Tetragonal Rh7Co from first principles

The starting structure is a calculated one from the Alexandria database (agm002370263).

Method
The geometry is from PBEsol (VASP, 450 eV cutoff) under symmetry constraints. Single-point runs followed with the hybrid HSE06 (our DFT code). Values from the machine-learned potential MACE-MPA-0 follow a separate relaxation.

Computing times, on virtual CPUs of a shared AMD EPYC server
Method | k-points | One run
PBEsol (VASP) | 6×6×4 | not given
r2SCAN-L (VASP) | 6×6×4 | not given
r2SCAN (our DFT code) | 6×6×4 | 58 s on 2 CPUs
HSE06 (our DFT code) | 6×6×4 | 1.7 min on 16 CPUs
MACE-MPA-0 | n/a | under 1 s on 1 CPU
PBEsol+DMFT (w2dynamics) | 10×10×10 | not given
One run is the wall time to compute the 16-atom cell from scratch, at fixed geometry with those k-points, plus any analysis of its bands, orbitals and charges, which differs between methods. DMFT's k-points and times are for primitive cells, which can have fewer atoms, and one run covers its bands and all the iterations of its loop.

The relaxed crystal lies within 0.1 Å of the higher symmetry Fm-3m. In a test of crystals so near a higher symmetry, about one in twenty had stopped over 1 meV per atom short of its minimum. HSE06 tends to make a metal's bands too wide and its moments too large, so a GGA is often nearer to measurement. The density of states is a broadened average over interpolated bands, and can be 20% or more from the value at the Fermi level itself. Bulk Rh7Co was computed with one antiparallel order, which can lower its symmetry. At its relaxed geometry under PBEsol, the parallel order ends about 40 meV per magnetic atom higher, and no other order was tried.

Structure
data_Rh7Co
_symmetry_space_group_name_H-M 'I4/mmm'
_symmetry_Int_Tables_number 139
_cell_length_a 5.31
_cell_length_b 5.31
_cell_length_c 7.484
_cell_angle_alpha 90
_cell_angle_beta 90
_cell_angle_gamma 90
loop_
_atom_site_label
_atom_site_fract_x
_atom_site_fract_y
_atom_site_fract_z
Co1 0 0 0
Rh1 0 0 0.5
Rh2 0 0.5 0
Rh3 0.25 0.25 0.25

Stability
At 0 K, PBEsol in our DFT code finds no imaginary vibration at the zone centre. In PBEsol it is unstable against its elements.

Properties
Formation energy (eV/atom): PBEsol gives 0.027, MACE-MPA-0 gives 0.031
Volume per atom (Å³): PBEsol gives 13.19, MACE-MPA-0 gives 13.94
Bulk modulus (GPa): MACE-MPA-0 gives 276
Density of states within 0.4 eV of E_F (states/eV per atom): PBEsol gives 1.37, HSE06 gives 0.74
Shear modulus (GPa): MACE-MPA-0 gives 147
Debye temperature from elasticity (K): MACE-MPA-0 gives 489

It has no band gap in PBEsol, and the states at the Fermi level are mainly Rh d. It has none in HSE06 either. Dynamical mean-field theory (PBEsol+DMFT in w2dynamics; U = 7.3 eV and J = 0.88 eV on Co d; U = 4.5 eV and J = 0.67 eV on Rh d) describes the paramagnet at 600 K. Such results depend on U and J. The paramagnet is a Fermi liquid. It has a mass enhancement of 1.5 and unscreened d moments of up to 1.0 μB.